Relaxed structures: InAl5Sb6

The amount of Sn in InAl5Sb6 was varied, by putting it in place of one Sb atom (site 3 of 6) in cells of 24 and 12 atoms. In each cell the atoms and the lattice relaxed.

Sn substituting for Sb (site 3 of 6) in InAl5Sb6 (Pm), 8.33% Sn, relaxed in r2SCAN (VASP):
24
Lattice="-7.6429 4.4056 0.0304 7.6429 4.4056 -0.0304 0.0429 4.4056 -10.8509" pbc="T T T"
Al 3.869 6.612 -10.862
Al -3.774 6.604 -10.831
In 0.051 8.811 -10.835
In 0.063 4.406 -10.75
Sb 3.855 6.604 -8.169
Sb -3.788 6.613 -8.139
Sn 0.011 4.406 -7.989
Sb 0.015 8.811 -8.018
Al 2.593 8.811 -7.262
Al -1.259 6.594 -7.166
Al 6.384 6.623 -7.197
Al -5.057 8.811 -7.24
Sb 2.583 4.406 -4.59
Sb 2.579 8.811 -4.582
Sb -1.28 6.62 -4.477
Sb 6.363 6.596 -4.507
Al -6.336 6.613 -3.666
Al 1.307 6.604 -3.697
Al -2.546 4.406 -3.605
Al 5.092 4.406 -3.609
Sb 1.367 2.191 -1.029
Sb 1.367 6.62 -1.029
Sb -2.635 4.406 -0.927
Sb 5.022 4.406 -0.948

Sn substituting for Sb (site 3 of 6) in InAl5Sb6 (Pm), 8.33% Sn, relaxed in PBEsol (VASP):
24
Lattice="-7.6169 4.3925 0.0313 7.6169 4.3925 -0.0313 0.0441 4.3925 -10.8161" pbc="T T T"
Al -3.759 6.584 -10.794
Al 3.857 6.593 -10.825
In 0.054 8.785 -10.8
In 0.066 4.393 -10.71
Sb -3.773 6.594 -8.111
Sb 3.844 6.584 -8.142
Sn 0.013 4.393 -7.963
Sb 0.014 8.785 -7.997
Al 6.365 6.605 -7.177
Al -5.039 8.785 -7.219
Al 2.585 8.785 -7.242
Al -1.252 6.573 -7.146
Sb 2.575 4.393 -4.577
Sb 2.569 8.785 -4.568
Sb -1.277 6.603 -4.464
Sb 6.34 6.575 -4.495
Al -6.316 6.594 -3.656
Al 1.301 6.583 -3.687
Al -2.536 4.393 -3.594
Al 5.073 4.393 -3.594
Sb 1.358 2.182 -1.024
Sb 1.358 6.603 -1.024
Sb -2.622 4.393 -0.923
Sb 5.012 4.393 -0.94

Sn substituting for Sb (site 3 of 6) in InAl5Sb6 (Pm), 8.33% Sn, relaxed in LDA (CP2K):
24
Lattice="-7.5346 4.3449 0.0262 7.5346 4.3449 -0.0262 0.037 4.3449 -10.7022" pbc="T T T"
Al -3.726 6.513 -10.679
Al 3.808 6.522 -10.705
In 0.044 8.69 -10.683
In 0.051 4.345 -10.593
Sb 3.798 6.512 -8.052
Sb -3.737 6.523 -8.026
Sn 0.012 4.345 -7.881
Sb 0.008 8.69 -7.906
Al 2.553 8.69 -7.164
Al -1.24 6.496 -7.075
Al 6.294 6.539 -7.101
Al -4.994 8.69 -7.145
Sb 2.546 4.345 -4.527
Sb 2.539 8.69 -4.519
Sb -1.264 6.53 -4.421
Sb 6.27 6.505 -4.447
Al -2.51 4.345 -3.558
Al 5.018 4.345 -3.557
Al -6.25 6.523 -3.62
Al 1.285 6.512 -3.647
Sb 1.346 2.158 -1.013
Sb 1.346 6.532 -1.013
Sb -2.599 4.345 -0.917
Sb 4.951 4.345 -0.932

Sn substituting for Sb (site 3 of 6) in InAl5Sb6 (Pm), 16.7% Sn, relaxed in r2SCAN (VASP):
12
Lattice="0 4.3741 0 -7.6892 0 0.0238 -0.0334 0 10.8779" pbc="T T T"
In -7.686 0 0.095
Sb -3.851 2.187 2.71
Sn -7.686 0 2.877
Al -5.125 0 3.622
Al -1.341 2.187 3.697
Sb -5.115 0 6.31
Sb -1.318 2.187 6.391
Al -6.415 2.187 7.188
Al -2.606 0 7.283
Sb -6.347 2.187 9.863
Sb -2.665 0 9.953
Al -3.888 2.187 10.885

Sn substituting for Sb (site 3 of 6) in InAl5Sb6 (Pm), 16.7% Sn, relaxed in PBEsol (VASP):
12
Lattice="0 4.358 0 -7.6676 0 0.0255 -0.0359 0 10.8396" pbc="T T T"
In -7.663 0 0.101
Sb -3.839 2.179 2.703
Sn -7.667 0 2.871
Al -5.114 0 3.605
Al -1.336 2.179 3.68
Sb -5.1 0 6.286
Sb -1.317 2.179 6.367
Al -6.399 2.179 7.161
Al -2.6 0 7.26
Sb -6.336 2.179 9.831
Sb -2.654 0 9.922
Al -3.881 2.179 10.85

Sn substituting for Sb (site 3 of 6) in InAl5Sb6 (Pm), 16.7% Sn, relaxed in LDA (CP2K):
12
Lattice="0 4.3099 0 -7.5871 0 0.0263 -0.037 0 10.7178" pbc="T T T"
Al -3.802 2.155 0.016
In -7.586 0 0.107
Sb -3.798 2.155 2.678
Sn -7.585 0 2.843
Al -5.067 0 3.561
Al -1.319 2.155 3.632
Sb -5.049 0 6.215
Sb -1.303 2.155 6.292
Al -6.334 2.155 7.081
Al -2.574 0 7.174
Sb -6.265 2.155 9.723
Sb -2.631 0 9.808
